Crystal record: Co2PdNi4 (R-3m)

The starting structure is that of Ni (Fm-3m), with 1/7 of the Ni replaced by Pd and 2/7 of the Ni replaced by Co in one ordered arrangement.

We optimised the atoms and lattice with plane-wave PBE in VASP, keeping the symmetry. For comparison we relaxed it with the machine-learned potential PET-OMat-S.

Computing times, on virtual CPUs of a shared server
Method | k-points | One run
PBE (VASP) | 15×15×15 | 5.6 min on 16 CPUs
PET-OMat-S | n/a | under 1 s on 1 CPU
One run is the wall time to compute the 7-atom cell from scratch, at fixed geometry with those k-points, plus any analysis of its bands, orbitals and charges, which differs between methods.

The density of states is a broadened average over interpolated bands, and can be 20% or more from the value at the Fermi level itself. The spins were started parallel, and another order may lie lower.

data_Co2PdNi4
_symmetry_space_group_name_H-M 'R-3m'
_symmetry_Int_Tables_number 166
_cell_length_a 2.554
_cell_length_b 2.554
_cell_length_c 43.345
_cell_angle_alpha 90
_cell_angle_beta 90
_cell_angle_gamma 120
loop_
_atom_site_label
_atom_site_fract_x
_atom_site_fract_y
_atom_site_fract_z
Co1 0 0 0.2181
Ni1 0 0 0.3564
Ni2 0 0 0.0697
Pd1 0 0 0.5

Property | PBE | PET-OMat-S
Formation energy (eV/atom) | 0.064 | 0.063
Spin moment per atom (μB) | 0.90 | n/a
Volume per atom (Å³) | 11.66 | 11.57
Bulk modulus (GPa) | n/a | 176
Density of states at E_F (states/eV per atom) | 1.37 | n/a

It has no band gap in PBE, and the states at the Fermi level are mainly Ni d and Co d. In Quantum ESPRESSO, PBE converged to another spin state.

At 0 K, PET-OMat-S finds no imaginary vibration at the zone centre. In PBE it is unstable against its elements.